Relaxed structures: ZrTa2C3

In ZrTa2C3, every Ta atom was replaced by Ti or V. Each began in the structure of ZrTa2C3, and the atoms and the lattice relaxed within its symmetry.

ZrV2C3 (I4/mmm), relaxed in LDA (VASP):
{"group": "I4/mmm", "cell": {"a": 3.065, "c": 12.801}, "sites": [["C", "2a", 0, 0, 0], ["C", "4e", 0, 0, 0.3255], ["V", "4e", 0, 0, 0.171], ["Zr", "2b", 0, 0, 0.5]]}

ZrV2C3 (I4/mmm), relaxed in r2SCAN (our DFT code):
{"group": "I4/mmm", "cell": {"a": 3.108, "c": 12.96}, "sites": [["C", "2a", 0, 0, 0], ["C", "4e", 0, 0, 0.3248], ["V", "4e", 0, 0, 0.1723], ["Zr", "2b", 0, 0, 0.5]]}

ZrV2C3 (I4/mmm), held on the lattice of ZrTa2C3, relaxed in PBEsol (our DFT code):
{"group": "I4/mmm", "cell": {"a": 3.19, "c": 13.512}, "sites": [["C", "2a", 0, 0, 0], ["C", "4e", 0, 0, 0.3238], ["V", "4e", 0, 0, 0.1756], ["Zr", "2b", 0, 0, 0.5]]}

ZrV2C3 (I4/mmm), held on the lattice of ZrTa2C3, relaxed in LDA (VASP):
{"group": "I4/mmm", "cell": {"a": 3.178, "c": 13.458}, "sites": [["C", "2a", 0, 0, 0], ["C", "4e", 0, 0, 0.3239], ["V", "4e", 0, 0, 0.1754], ["Zr", "2b", 0, 0, 0.5]]}

ZrV2C3 (I4/mmm), held on the lattice of ZrTa2C3, relaxed in r2SCAN (our DFT code):
{"group": "I4/mmm", "cell": {"a": 3.211, "c": 13.594}, "sites": [["C", "2a", 0, 0, 0], ["C", "4e", 0, 0, 0.323], ["V", "4e", 0, 0, 0.1772], ["Zr", "2b", 0, 0, 0.5]]}
